Relaxed structures: HgMoO4

In HgMoO4, every Hg atom was replaced by Mg or Sr. Each began in the structure of HgMoO4, and the atoms and the lattice relaxed within its symmetry.

HgMoO4 (C2/c), relaxed in r2SCAN+D3(BJ)-ATM:
{"group": "C2/c", "cell": {"a": 11.286, "b": 6.09, "c": 5.125, "beta": 111.73}, "sites": [["Hg", "4c", 0.25, 0.25, 0], ["Mo", "4e", 0, 0.1921, 0.25], ["O", "8f", 0.0982, 0.09, 0.0346], ["O", "8f", 0.1133, 0.3655, 0.4715]]}

MgMoO4 (C2/c), unstable to distortion according to a learned potential, relaxed in r2SCAN+D3(BJ)-ATM:
{"group": "C2/c", "cell": {"a": 10.76, "b": 5.657, "c": 4.814, "beta": 113.53}, "sites": [["Mg", "4c", 0.25, 0.25, 0], ["Mo", "4e", 0, 0.1987, 0.25], ["O", "8f", 0.1051, 0.099, 0.6489], ["O", "8f", 0.1241, 0.3782, 0.2035]]}

SrMoO4 (C2/c), relaxed in r2SCAN:
{"group": "C2/c", "cell": {"a": 11.921, "b": 5.783, "c": 5.783, "beta": 119.02}, "sites": [["Mo", "4e", 0, 0.2503, 0.75], ["O", "8f", 0.1083, 0.082, 0.0264], ["O", "8f", 0.1084, 0.4183, 0.6902], ["Sr", "4d", 0.25, 0.25, 0.5]]}

SrMoO4 (started in C2/c), relaxed in PBEsol (doubtful: it relaxed to a cell whose proportions differ from the given one's by over 8%):
{"group": "I4/mcm", "cell": {"a": 5.739, "c": 10.378}, "sites": [["Mo", "4b", 0, 0.5, 0.25], ["O", "16l", 0.1697, 0.3303, 0.3589], ["Sr", "4c", 0, 0, 0]]}

SrMoO4 (started in C2/c), relaxed in r2SCAN+D3(BJ)-ATM:
{"group": "I4/mcm", "cell": {"a": 5.753, "c": 10.418}, "sites": [["Mo", "4b", 0, 0.5, 0.25], ["O", "16l", 0.1689, 0.3311, 0.3584], ["Sr", "4c", 0, 0, 0]]}

SrMoO4 (C2/c), held on the lattice of HgMoO4, relaxed in r2SCAN (doubtful: two programs disagree under PBEsol):
{"group": "C2/c", "cell": {"a": 11.281, "b": 6.135, "c": 5.139, "beta": 111.57}, "sites": [["Mo", "4e", 0, 0.2127, 0.25], ["O", "8f", 0.1039, 0.3848, 0.5099], ["O", "8f", 0.111, 0.0526, 0.1567], ["Sr", "4c", 0.25, 0.25, 0]]}

SrMoO4 (C2/c), held on the lattice of HgMoO4, relaxed in PBEsol (doubtful: two programs disagree under PBEsol):
{"group": "C2/c", "cell": {"a": 11.225, "b": 6.114, "c": 5.135, "beta": 111.97}, "sites": [["Mo", "4e", 0, 0.2052, 0.25], ["O", "8f", 0.1041, 0.3821, 0.5066], ["O", "8f", 0.1123, 0.0473, 0.1525], ["Sr", "4c", 0.25, 0.25, 0]]}

SrMoO4 (C2/c), held on the lattice of HgMoO4, relaxed in r2SCAN+D3(BJ)-ATM:
{"group": "C2/c", "cell": {"a": 11.285, "b": 6.091, "c": 5.125, "beta": 111.73}, "sites": [["Mo", "4e", 0, 0.2139, 0.25], ["O", "8f", 0.1045, 0.3872, 0.5104], ["O", "8f", 0.1108, 0.0525, 0.1564], ["Sr", "4c", 0.25, 0.25, 0]]}
